Relaxed structures: Cu6InSn

In Cu6InSn, every In atom was replaced by Al, Sb, Au or Bi. Each began in the structure of Cu6InSn, and the atoms and the lattice relaxed within its symmetry.

Cu6InSn (P-6m2), relaxed in GAM (VASP):
{"group": "P-6m2", "cell": {"a": 5.559, "c": 4.456}, "sites": [["Cu", "3j", 0.5067, 0.0135, 0], ["Cu", "3k", 0.3476, 0.1738, 0.5], ["In", "1a", 0, 0, 0], ["Sn", "1d", "1/3", "2/3", 0.5]]}

Cu6InSn (P-6m2), relaxed in HSE06 (our DFT code):
{"group": "P-6m2", "cell": {"a": 5.506, "c": 4.37}, "sites": [["Cu", "3j", 0.5092, 0.0184, 0], ["Cu", "3k", 0.3511, 0.1756, 0.5], ["In", "1a", 0, 0, 0], ["Sn", "1d", "1/3", "2/3", 0.5]]}

Cu6InSn (P-6m2), relaxed in HISS (our DFT code):
{"group": "P-6m2", "cell": {"a": 5.486, "c": 4.362}, "sites": [["Cu", "3j", 0.5085, 0.0169, 0], ["Cu", "3k", 0.35, 0.175, 0.5], ["In", "1a", 0, 0, 0], ["Sn", "1d", "1/3", "2/3", 0.5]]}

Cu6InSn (P-6m2), relaxed in LDA (SIESTA):
{"group": "P-6m2", "cell": {"a": 5.442, "c": 4.189}, "sites": [["Cu", "3j", 0.513, 0.0261, 0], ["Cu", "3k", 0.3589, 0.1794, 0.5], ["In", "1a", 0, 0, 0], ["Sn", "1d", "1/3", "2/3", 0.5]]}

Cu6AlSn (P-6m2), relaxed in PBEsol (our DFT code):
{"group": "P-6m2", "cell": {"a": 5.297, "c": 4.25}, "sites": [["Al", "1a", 0, 0, 0], ["Cu", "3j", 0.5091, 0.0182, 0], ["Cu", "3k", 0.3344, 0.1672, 0.5], ["Sn", "1d", "1/3", "2/3", 0.5]]}

Cu6AlSn (P-6m2), relaxed in GAM (VASP):
{"group": "P-6m2", "cell": {"a": 5.411, "c": 4.375}, "sites": [["Al", "1a", 0, 0, 0], ["Cu", "3j", 0.506, 0.0121, 0], ["Cu", "3k", 0.3332, 0.1666, 0.5], ["Sn", "1d", "1/3", "2/3", 0.5]]}

Cu6AlSn (P-6m2), relaxed in HISS (our DFT code):
{"group": "P-6m2", "cell": {"a": 5.363, "c": 4.292}, "sites": [["Al", "1a", 0, 0, 0], ["Cu", "3j", 0.5079, 0.0158, 0], ["Cu", "3k", 0.3332, 0.1666, 0.5], ["Sn", "1d", "1/3", "2/3", 0.5]]}

Cu6AlSn (P-6m2), relaxed in LDA (SIESTA):
{"group": "P-6m2", "cell": {"a": 5.258, "c": 4.205}, "sites": [["Al", "1a", 0, 0, 0], ["Cu", "3j", 0.5106, 0.0211, 0], ["Cu", "3k", 0.3369, 0.1685, 0.5], ["Sn", "1d", "1/3", "2/3", 0.5]]}

Cu6SbSn (P-6m2), relaxed in PBEsol (our DFT code):
{"group": "P-6m2", "cell": {"a": 5.519, "c": 4.25}, "sites": [["Cu", "3j", 0.5112, 0.0223, 0], ["Cu", "3k", 0.3597, 0.1798, 0.5], ["Sb", "1a", 0, 0, 0], ["Sn", "1d", "1/3", "2/3", 0.5]]}

Cu6SbSn (P-6m2), relaxed in GAM (VASP):
{"group": "P-6m2", "cell": {"a": 5.566, "c": 4.433}, "sites": [["Cu", "3j", 0.5066, 0.0131, 0], ["Cu", "3k", 0.3471, 0.1735, 0.5], ["Sb", "1a", 0, 0, 0], ["Sn", "1d", "1/3", "2/3", 0.5]]}

Cu6SbSn (P-6m2), relaxed in HISS (our DFT code):
{"group": "P-6m2", "cell": {"a": 5.583, "c": 4.288}, "sites": [["Cu", "3j", 0.5077, 0.0154, 0], ["Cu", "3k", 0.3543, 0.1772, 0.5], ["Sb", "1a", 0, 0, 0], ["Sn", "1d", "1/3", "2/3", 0.5]]}

Cu6SbSn (P-6m2), relaxed in LDA (SIESTA):
{"group": "P-6m2", "cell": {"a": 5.505, "c": 4.189}, "sites": [["Cu", "3j", 0.5135, 0.027, 0], ["Cu", "3k", 0.3643, 0.1821, 0.5], ["Sb", "1a", 0, 0, 0], ["Sn", "1d", "1/3", "2/3", 0.5]]}

Cu6AuSn (P-6m2), relaxed in PBEsol (our DFT code):
{"group": "P-6m2", "cell": {"a": 5.327, "c": 4.317}, "sites": [["Au", "1a", 0, 0, 0], ["Cu", "3j", 0.5079, 0.0159, 0], ["Cu", "3k", 0.3454, 0.1727, 0.5], ["Sn", "1d", "1/3", "2/3", 0.5]]}

Cu6AuSn (P-6m2), relaxed in GAM (VASP):
{"group": "P-6m2", "cell": {"a": 5.481, "c": 4.461}, "sites": [["Au", "1a", 0, 0, 0], ["Cu", "3j", 0.5053, 0.0107, 0], ["Cu", "3k", 0.343, 0.1715, 0.5], ["Sn", "1d", "1/3", "2/3", 0.5]]}

Cu6AuSn (P-6m2), relaxed in HISS (our DFT code):
{"group": "P-6m2", "cell": {"a": 5.403, "c": 4.377}, "sites": [["Au", "1a", 0, 0, 0], ["Cu", "3j", 0.5058, 0.0116, 0], ["Cu", "3k", 0.3456, 0.1728, 0.5], ["Sn", "1d", "1/3", "2/3", 0.5]]}

Cu6AuSn (P-6m2), relaxed in LDA (SIESTA):
{"group": "P-6m2", "cell": {"a": 5.29, "c": 4.26}, "sites": [["Au", "1a", 0, 0, 0], ["Cu", "3j", 0.5097, 0.0195, 0], ["Cu", "3k", 0.3479, 0.174, 0.5], ["Sn", "1d", "1/3", "2/3", 0.5]]}

Cu6BiSn (P-6m2), relaxed in PBEsol (our DFT code):
{"group": "P-6m2", "cell": {"a": 5.667, "c": 4.227}, "sites": [["Bi", "1a", 0, 0, 0], ["Cu", "3j", 0.514, 0.0281, 0], ["Cu", "3k", 0.3751, 0.1875, 0.5], ["Sn", "1d", "1/3", "2/3", 0.5]]}

Cu6BiSn (P-6m2), relaxed in GAM (VASP):
{"group": "P-6m2", "cell": {"a": 5.709, "c": 4.487}, "sites": [["Bi", "1a", 0, 0, 0], ["Cu", "3j", 0.508, 0.016, 0], ["Cu", "3k", 0.3609, 0.1805, 0.5], ["Sn", "1d", "1/3", "2/3", 0.5]]}

Cu6BiSn (P-6m2), relaxed in HSE06 (our DFT code):
{"group": "P-6m2", "cell": {"a": 5.726, "c": 4.306}, "sites": [["Bi", "1a", 0, 0, 0], ["Cu", "3j", 0.5107, 0.0214, 0], ["Cu", "3k", 0.3705, 0.1853, 0.5], ["Sn", "1d", "1/3", "2/3", 0.5]]}

Cu6BiSn (P-6m2), relaxed in HISS (our DFT code):
{"group": "P-6m2", "cell": {"a": 5.688, "c": 4.317}, "sites": [["Bi", "1a", 0, 0, 0], ["Cu", "3j", 0.5092, 0.0184, 0], ["Cu", "3k", 0.3677, 0.1838, 0.5], ["Sn", "1d", "1/3", "2/3", 0.5]]}

Cu6BiSn (P-6m2), relaxed in LDA (SIESTA):
{"group": "P-6m2", "cell": {"a": 5.648, "c": 4.168}, "sites": [["Bi", "1a", 0, 0, 0], ["Cu", "3j", 0.5163, 0.0325, 0], ["Cu", "3k", 0.3784, 0.1892, 0.5], ["Sn", "1d", "1/3", "2/3", 0.5]]}

Cu6AlSn (P-6m2), held on the lattice of Cu6InSn, relaxed in r2SCAN (our DFT code):
{"group": "P-6m2", "cell": {"a": 5.499, "c": 4.263}, "sites": [["Al", "1a", 0, 0, 0], ["Cu", "3j", 0.5121, 0.0241, 0], ["Cu", "3k", 0.3334, 0.1667, 0.5], ["Sn", "1d", "1/3", "2/3", 0.5]]}

Cu6AlSn (P-6m2), held on the lattice of Cu6InSn, relaxed in PBEsol (our DFT code):
{"group": "P-6m2", "cell": {"a": 5.469, "c": 4.245}, "sites": [["Al", "1a", 0, 0, 0], ["Cu", "3j", 0.5118, 0.0237, 0], ["Cu", "3k", 0.3345, 0.1673, 0.5], ["Sn", "1d", "1/3", "2/3", 0.5]]}

Cu6AlSn (P-6m2), held on the lattice of Cu6InSn, relaxed in GAM (VASP):
{"group": "P-6m2", "cell": {"a": 5.561, "c": 4.456}, "sites": [["Al", "1a", 0, 0, 0], ["Cu", "3j", 0.5064, 0.0127, 0], ["Cu", "3k", 0.3329, 0.1664, 0.5], ["Sn", "1d", "1/3", "2/3", 0.5]]}

Cu6AlSn (P-6m2), held on the lattice of Cu6InSn, relaxed in HISS (our DFT code):
{"group": "P-6m2", "cell": {"a": 5.486, "c": 4.362}, "sites": [["Al", "1a", 0, 0, 0], ["Cu", "3j", 0.5089, 0.0177, 0], ["Cu", "3k", 0.3325, 0.1663, 0.5], ["Sn", "1d", "1/3", "2/3", 0.5]]}

Cu6AlSn (P-6m2), held on the lattice of Cu6InSn, relaxed in LDA (SIESTA):
{"group": "P-6m2", "cell": {"a": 5.442, "c": 4.189}, "sites": [["Al", "1a", 0, 0, 0], ["Cu", "3j", 0.5137, 0.0274, 0], ["Cu", "3k", 0.3393, 0.1696, 0.5], ["Sn", "1d", "1/3", "2/3", 0.5]]}
